Trigonal Sc5Al2N7 from first principles

The starting structure is that of ScN (Fm-3m), with 2/7 of the Sc replaced by Al in one ordered arrangement.

PBE: plane-wave DFT (Quantum ESPRESSO), gave the structure
PET-OMAD-S+D3(BJ): machine-learned potential, relaxed for itself

Computing times, on virtual CPUs of a shared server
Method | k-points | One run
PBE (Quantum ESPRESSO) | 9×9×9 | 2.8 min on 6 CPUs
PET-OMAD-S+D3(BJ) | n/a | under 1 s on 1 CPU
One run is the wall time to compute the 14-atom cell from scratch, at fixed geometry with those k-points, plus any analysis of its bands, orbitals and charges, which differs between methods.

data_Sc5Al2N7
_symmetry_space_group_name_H-M 'R-3m'
_symmetry_Int_Tables_number 166
_cell_length_a 3.116
_cell_length_b 3.116
_cell_length_c 53.085
_cell_angle_alpha 90
_cell_angle_beta 90
_cell_angle_gamma 120
loop_
_atom_site_label
_atom_site_fract_x
_atom_site_fract_y
_atom_site_fract_z
N1 0 0 0.5
N2 0 0 0.2162
N3 0 0 0.0743
N4 0 0 0.3581
Al1 0 0 0.429
Sc1 0 0 0.1418
Sc2 0 0 0.2837
Sc3 0 0 0

Sc has 6 N at 2.23 Å; Al has 6 N at 2.13 Å.

Band gap (eV): PBE gives 0.33
Formation energy (eV/atom): PBE gives −1.660, PET-OMAD-S+D3(BJ) gives −1.974
Volume per atom (Å³): PBE gives 10.63, PET-OMAD-S+D3(BJ) gives 10.08
Bulk modulus (GPa): PET-OMAD-S+D3(BJ) gives 227
Harmonic-mean electron mass (m_e): PBE gives 0.303
Harmonic-mean hole mass (m_e): PBE gives 0.43

In PBE the gap is indirect; the valence edge is mainly N p; the conduction edge is mainly Sc d.

A sample of this composition has been made, with a cell that fits Fm-3m (Höglund et al., 2009).

At 0 K, PET-OMAD-S+D3(BJ) finds no imaginary vibration in a supercell of 56 atoms.